Relaxed structures: Ni3InC

In Ni3InC, one C atom in 7 was replaced by N or Cl. All runs used one cell of 35 atoms, in which the atoms and the lattice relaxed.

Ni3InC (R-3m), relaxed in r2SCAN:
{"group": "R-3m", "cell": {"a": 5.428, "c": 6.645}, "sites": [["C", "3b", 0, 0, 0.5], ["In", "3a", 0, 0, 0], ["Ni", "9e", 0, 0.5, 0]]}

Ni3InC (R-3m), relaxed in PBEsol:
{"group": "R-3m", "cell": {"a": 5.405, "c": 6.618}, "sites": [["C", "3b", 0, 0, 0.5], ["In", "3a", 0, 0, 0], ["Ni", "9e", 0, 0.5, 0]]}

N substituting for C in Ni3InC (R-3m), 1 in 7, relaxed in r2SCAN:
{"group": "R-3", "cell": {"a": 14.363, "c": 6.644}, "sites": [["C", "18f", 0.0467, 0.8099, 0.6691], ["In", "3b", 0, 0, 0.5], ["In", "18f", 0.0473, 0.8087, 0.1671], ["N", "3a", 0, 0, 0], ["Ni", "9d", 0, 0.5, 0.5], ["Ni", "18f", 0.0228, 0.4044, 0.8326], ["Ni", "18f", 0.0234, 0.9041, 0.8326], ["Ni", "18f", 0.0725, 0.2149, 0.4989]]}

N substituting for C in Ni3InC (R-3m), 1 in 7, relaxed in PBEsol:
{"group": "R-3", "cell": {"a": 14.303, "c": 6.617}, "sites": [["C", "18f", 0.0468, 0.8099, 0.669], ["In", "3b", 0, 0, 0.5], ["In", "18f", 0.0475, 0.8087, 0.1673], ["N", "3a", 0, 0, 0], ["Ni", "9d", 0, 0.5, 0.5], ["Ni", "18f", 0.0229, 0.4044, 0.8321], ["Ni", "18f", 0.0235, 0.9042, 0.833], ["Ni", "18f", 0.0722, 0.2145, 0.4991]]}

Cl substituting for C in Ni3InC (R-3m), 1 in 7, relaxed in r2SCAN:
35
Lattice="3.8954 -3.9016 -3.9036 -3.8932 0.0003 -7.8052 -0.0047 7.7954 -3.9006" pbc="T T T"
Ni 0.041 1.85 -13.661
In -0.018 0.01 -11.711
In 0.012 3.904 -11.709
Ni -1.935 5.731 -11.716
Ni -1.988 3.821 -9.864
Ni -0.224 -1.845 -9.817
Ni 1.864 0.208 -9.833
C -1.96 1.914 -9.817
Ni -0.024 2.026 -9.788
C 1.912 2.027 -9.755
Ni -2.027 0.006 -9.737
Ni 1.917 3.94 -9.731
C -1.925 5.691 -9.735
Ni -0.019 5.849 -9.612
Ni -1.993 1.991 -7.992
In -0.022 0.032 -7.815
Ni 2.043 1.964 -7.833
In -0.036 3.901 -7.804
In 3.875 3.903 -7.8
Ni -1.959 5.945 -7.798
Ni 1.84 -1.817 -7.446
Ni -1.974 -0.319 -5.988
Ni 0.281 2.024 -5.991
C 2.068 1.96 -5.868
Ni 2.033 3.907 -5.812
Ni -0.06 5.846 -5.824
C 1.851 5.844 -5.802
C 1.948 -1.921 -5.669
Ni 1.954 0.035 -5.731
Cl -1.892 1.842 -5.697
In -0.039 0.027 -3.879
Ni 1.905 1.928 -3.933
In -0.029 3.874 -3.923
Ni 1.821 -1.966 -3.811
Ni -0.018 1.907 -1.974

Cl substituting for C in Ni3InC (R-3m), 1 in 7, relaxed in PBEsol:
35
Lattice="3.8741 -3.8825 -3.889 -3.8692 -0.0064 -7.7666 -0.0005 7.7521 -3.8767" pbc="T T T"
Ni 0.047 1.82 -13.596
In -0.02 0.001 -11.66
In 0.022 3.877 -11.649
Ni -1.909 5.699 -11.649
Ni -0.191 -1.846 -9.78
Ni 1.861 0.174 -9.8
C -1.946 1.893 -9.759
Ni -1.978 3.787 -9.818
Ni -2 -0.006 -9.679
Ni -0.019 1.995 -9.734
C 1.907 2.001 -9.711
Ni 1.914 3.911 -9.68
C -1.907 5.651 -9.68
Ni -0.012 5.837 -9.564
Ni -1.989 1.978 -7.927
In -0.024 0.032 -7.777
Ni 2.025 1.937 -7.798
In -0.039 3.881 -7.779
In 3.85 3.878 -7.766
Ni -1.94 5.914 -7.755
Ni 1.819 -1.807 -7.416
Ni -1.987 -0.313 -5.968
Ni 0.272 2.035 -5.973
C 2.059 1.952 -5.841
Ni 2.029 3.887 -5.777
Ni -0.051 5.808 -5.79
C 1.857 5.81 -5.767
Ni 1.932 0.036 -5.715
C 1.941 -1.912 -5.639
Cl -1.862 1.813 -5.648
In -0.038 0.033 -3.859
Ni 1.899 1.917 -3.912
In -0.03 3.849 -3.909
Ni 1.811 -1.961 -3.788
Ni -0.014 1.901 -1.97
